Computed properties of MoZnAl2 (I4/mmm)

This crystal was built from TaZnAl2 (I4/mmm) by replacing Ta by Mo.

We optimised the atoms and lattice with plane-wave r2SCAN in our DFT code, keeping the symmetry. For comparison we relaxed it with PBEsol (our DFT code).

Computing times, on virtual CPUs of a shared Intel Xeon server
Method | k-points | One run
r2SCAN (our DFT code) | 10×10×10 | 93 s on 1 CPU
PBEsol (our DFT code) | 10×10×10 | 43 s on 1 CPU
rSCAN (GPAW) | 10×10×10 | not given
HSE06 (our DFT code) | 8×8×8 | 93 s on 2 CPUs
PBEsol+DMFT (w2dynamics) | 16×16×16 | not given
One run is the wall time to compute the 4-atom cell from scratch, at fixed geometry with those k-points, plus any analysis of its bands, orbitals and charges, which differs between methods. DMFT's k-points and times are for primitive cells, which can have fewer atoms, and one run covers its bands and all the iterations of its loop.

The plasma energy is the unscreened one, from the bands' slopes on the Fermi surface, which was sampled on a fine grid of its own, and not on the k-mesh. It is not the plasmon's energy, which is shifted by transitions between bands. Among metals that have been measured, Drude fits to optical data mostly come within 10% of such values for simple and noble metals. They are up to about 40% lower for transition metals and their compounds, and lower still for strongly correlated ones. The mean over directions is a root mean square. The product ρλ of resistivity and mean free path follows from the Fermi surface alone, which was sampled on a fine grid of its own, and not on the k-mesh. It assumes one mean free path λ for all electrons, and gives neither ρ nor λ by itself. The smaller it is, the less resistivity a thin film's or wire's surfaces add. As a guide to real films it is rough: among metals that have been measured, fits to resistivity against thickness match it for some, and are larger for most, at times tenfold. The mean over directions is a harmonic one.

The crystal is tetragonal (I4/mmm). Its primitive cell in POSCAR format:
MoZnAl2
1.0
-3.7624 0 0
0 3.7624 0
1.8812 -1.8812 -4.1354
Al Zn Mo
2 1 1
Direct
0.75 0.25 0.5
0.25 0.75 0.5
0.5 0.5 0
0 0 0

At 0 K, r2SCAN finds no imaginary vibration in a supercell of 256 atoms, though the machine-learned potential SevenNet-l3i5 finds almost no stiffness against one strain.

Method | Formation energy (eV/atom) | Volume per atom (Å³) | Drude plasma energy (mean over directions), in eV | Resistivity times mean free path, ρλ (mean over directions), in 10⁻¹⁶ Ω m²
r2SCAN | −0.303 | 14.63 | 2.02 | 70.60
PBEsol | −0.262 | 14.51 | 2.16 | 57.36

It has no band gap in r2SCAN, and the states at the Fermi level are mainly Mo d. It has none in HSE06 either. Dynamical mean-field theory (PBEsol+DMFT in w2dynamics; U = 3.2 eV and J = 0.53 eV on Mo d) describes the paramagnet at 600 K. Such results depend on U and J. The paramagnet is a Fermi liquid. It has a mass enhancement of 1.1 and no large unscreened d moment.